Crystal record: Ti2Pt3Cu3 (R32)

The starting structure is a calculated one from the Alexandria database (agm005577374).

Method
We optimised the atoms and lattice with plane-wave r2SCAN in our DFT code, keeping the symmetry. We then ran the hybrid HSE06 (our DFT code) on the result. For comparison we relaxed it with PBEsol (our DFT code) and the machine-learned potential PET-OMat-S.

Computing times, on virtual CPUs of a shared AMD EPYC server
Method | k-points | One run
r2SCAN (our DFT code) | 8×8×8 | 83 s on 1 CPU
r2SCAN (VASP) | 8×8×8 | not given
PBEsol (our DFT code) | 8×8×8 | 63 s on 1 CPU
r2SCAN+rVV10 (our DFT code) | 8×8×8 | 43 s on 1 CPU
HSE06 (our DFT code) | 8×8×8 | 78 s on 12 CPUs
HSE12s (our DFT code) | 8×8×8 | 56 s on 12 CPUs
PET-OMat-S | n/a | under 1 s on 1 CPU
One run is the wall time to compute the 8-atom cell from scratch, at fixed geometry with those k-points, plus any analysis of its bands, orbitals and charges, which differs between methods.

HSE06 tends to make a metal's bands too wide and its moments too large, so a GGA is often nearer to measurement. The density of states is a broadened average over interpolated bands, and can be 20% or more from the value at the Fermi level itself.

Structure
The crystal is trigonal (R32). Its primitive cell in extended XYZ format, in Å:
8
Lattice="3.5172 2.0307 2.6687 -3.5172 2.0307 2.6687 0 -4.0613 2.6687" pbc="T T T"
Ti 0 0 1.906
Ti 0 0 6.101
Cu 1.922 0 4.003
Cu -0.961 1.664 4.003
Cu -0.961 -1.664 4.003
Pt 1.483 2.031 2.669
Pt -2.5 0.269 2.669
Pt 1.017 -2.3 2.669

Properties
Property | r2SCAN | HSE06 | PBEsol | PET-OMat-S
Formation energy (eV/atom) | −0.605 | n/a | −0.563 | −0.556
Volume per atom (Å³) | 14.30 | n/a | 14.04 | 14.55
Bulk modulus (GPa) | n/a | n/a | 185 | 162
Density of states at E_F (states/eV per atom) | 0.40 | 0.28 | 0.42 | n/a
Shear modulus (GPa) | n/a | n/a | 62 | 52
Debye temperature from elasticity (K) | n/a | n/a | 304 | 281
Highest phonon at Γ (cm⁻¹) | n/a | n/a | 299 | 290

It has no band gap in r2SCAN, and the states at the Fermi level are mainly Ti d and Pt d. It has none in HSE06 or HSE12s either.

Stability
At 0 K, PBEsol finds no imaginary vibration at the zone centre.